Computed properties of WNb3S8 (P-6m2)

WNb3S8 was modelled from WMo3S8 (P-6m2; itself made from MoS2 by substitution) by replacing Mo by Nb.

Method
Structure relaxed by PBE+D3(BJ) in the program GPAW.

Computing times, on virtual CPUs of a shared server
Method | k-points | One run
PBE+D3(BJ) (GPAW) | 12×12×2 | 2.2 min on 8 CPUs
One run is the wall time to compute the 12-atom cell from scratch, at fixed geometry with those k-points, plus any analysis of its bands, orbitals and charges, which differs between methods.

The density of states is a broadened average over interpolated bands, and can be 20% or more from the value at the Fermi level itself. The orbitals' densities at the program's own Fermi level add up to more than the PBE+D3(BJ) density of states. Two such values in three are over 10% too low, and some by half. The formation energy's elemental references include the S8 molecule.

Properties
Method | Formation energy (eV/atom) | Volume per atom (Å³) | Density of states within 0.4 eV of E_F (states/eV per atom)
PBE+D3(BJ) | −1.117 | 18.37 | 0.52

It has no band gap in PBE+D3(BJ), and the states at the Fermi level are mainly Nb d and S p. The tight-binding model GFN1-xTB disagrees on the density of states within 0.4 eV of E_F, giving 0.72 states/eV per atom.

Structure
The crystal is hexagonal (P-6m2). Its primitive cell in POSCAR format:
WNb3S8
1.0
3.2614 0 0
-1.6307 2.8244 0
0 0 23.9291
S Nb W
8 3 1
Direct
0.3333 0.6667 0.9341
0 0 0.8158
0.3333 0.6667 0.0659
0 0 0.6839
0.3333 0.6667 0.4358
0 0 0.3161
0.3333 0.6667 0.5642
0 0 0.1842
0.3333 0.6667 0.75
0 0 0
0.3333 0.6667 0.25
0 0 0.5